Relaxed structures: Ga3Al4As7

In Ga3Al4As7, one Ga atom in 9 (site 2 of 3) was replaced by Mg, Zn or Sn. All runs used one cell of 42 atoms, in which the atoms and the lattice relaxed.

Mg substituting for Ga (site 2 of 3) in Ga3Al4As7 (Cm), 1 in 9, relaxed in PBE (GPAW):
42
Lattice="-0.0001 7.0572 -0.0071 -6.112 3.5287 -0.0122 -2.0044 1.1527 23.2636" pbc="T T T"
Al -2.029 3.531 0.017
Al -4.078 7.059 0.01
Al -6.11 10.577 0.005
As -2.029 3.527 2.512
As -4.07 7.054 2.505
As -6.107 10.578 2.499
Al -2.032 1.174 3.324
Al -4.071 4.701 3.317
Al -6.106 8.23 3.319
As -2.029 1.172 5.813
As -4.068 4.698 5.806
As -6.102 8.227 5.806
Al -4.067 2.348 6.628
Al -6.105 5.875 6.621
Al -2.032 5.877 6.616
As -4.063 2.344 9.109
As -6.101 5.873 9.103
As -2.027 5.874 9.093
Ga -2.028 3.528 9.949
Ga -4.061 7.048 9.944
Ga -6.108 10.576 9.936
As -2.026 3.537 12.44
As -4.048 7.04 12.437
As -6.116 10.568 12.427
Al -2.026 1.197 13.268
Al -4.089 4.682 13.262
Al -6.08 8.213 13.255
As -2.011 1.222 15.732
As -4.105 4.654 15.726
As -6.025 8.18 15.722
Ga -4.05 2.338 16.573
Ga -6.091 5.863 16.567
Mg -2.015 5.865 16.621
As -4.041 2.33 19.102
As -6.08 5.857 19.095
As -2.002 5.856 19.198
Ga -2.006 3.51 19.973
Ga -4.041 7.034 19.96
Ga -6.085 10.562 19.96
As -6.065 3.509 22.48
As -2.001 3.49 22.486
As -4.048 7.037 22.475

Zn substituting for Ga (site 2 of 3) in Ga3Al4As7 (Cm), 1 in 9, relaxed in PBE (GPAW):
42
Lattice="-0.0005 7.0389 -0.0068 -6.0966 3.5199 -0.0127 -1.9968 1.1507 23.1889" pbc="T T T"
Al -2.027 3.52 -0.004
Al -4.064 7.039 -0.011
Al -6.094 10.554 -0.017
As -2.025 3.516 2.49
As -4.058 7.035 2.483
As -6.091 10.554 2.477
Al -2.027 1.17 3.308
Al -4.059 4.689 3.302
Al -6.091 8.209 3.297
As -2.023 1.168 5.796
As -4.056 4.687 5.789
As -6.088 8.207 5.785
Al -4.057 2.342 6.612
Al -6.089 5.861 6.605
Al -2.026 5.862 6.608
As -4.052 2.339 9.092
As -6.085 5.858 9.085
As -2.021 5.858 9.087
Ga -2.022 3.515 9.939
Ga -4.054 7.032 9.934
Ga -6.088 10.551 9.926
As -2.019 3.517 12.43
As -4.046 7.027 12.427
As -6.089 10.547 12.417
Al -6.078 8.201 13.246
Al -2.02 1.177 13.259
Al -4.062 4.679 13.252
As -4.019 4.687 15.723
As -6.086 8.205 15.72
As -2.006 8.173 15.722
Ga -4.04 2.333 16.521
Ga -6.075 5.85 16.514
Zn -2.011 5.852 16.551
As -4.027 2.324 19.032
As -6.061 5.842 19.026
As -1.994 5.841 19.015
Ga -1.998 3.517 19.873
Ga -4.015 7.009 19.861
Ga -6.08 10.527 19.859
As -6.053 3.497 22.378
As -1.993 3.49 22.384
As -4.028 7.015 22.374

Sn substituting for Ga (site 2 of 3) in Ga3Al4As7 (Cm), 1 in 9, relaxed in PBE (GPAW):
42
Lattice="0.0043 7.1027 -0.0016 -6.1447 3.5477 -0.0032 -2.0391 1.1772 23.2766" pbc="T T T"
Al -2.041 3.551 0.036
Al -4.094 7.1 0.034
Al -6.138 10.645 0.033
As -2.043 3.55 2.521
As -4.092 7.099 2.519
As -6.139 10.647 2.518
Al -2.047 1.183 3.331
Al -4.095 4.731 3.33
Al -6.139 8.281 3.334
As -2.046 1.184 5.818
As -4.095 4.73 5.817
As -6.137 8.28 5.82
Al -4.095 2.364 6.63
Al -6.142 5.914 6.628
Al -2.045 5.917 6.618
As -4.094 2.363 9.115
As -6.141 5.914 9.113
As -2.044 5.917 9.1
Ga -2.046 3.555 9.917
Ga -4.089 7.097 9.917
Ga -6.145 10.647 9.914
As -2.044 3.562 12.439
As -4.08 7.092 12.439
As -6.149 10.642 12.435
Al -2.046 1.201 13.222
Al -4.109 4.721 13.221
Al -6.126 8.274 13.221
As -2.04 1.336 15.721
As -4.224 4.649 15.72
As -6.007 8.205 15.72
Sn -2.044 5.917 16.602
Ga -6.14 5.914 16.667
Ga -4.09 9.465 16.667
As -4.085 2.359 19.159
As -6.132 5.908 19.157
As -2.03 5.909 19.27
Ga -2.036 3.516 20.005
Ga -6.11 3.556 20.004
Ga -4.105 7.107 19.999
As -6.126 3.543 22.508
As -2.034 3.536 22.51
As -4.086 7.096 22.504
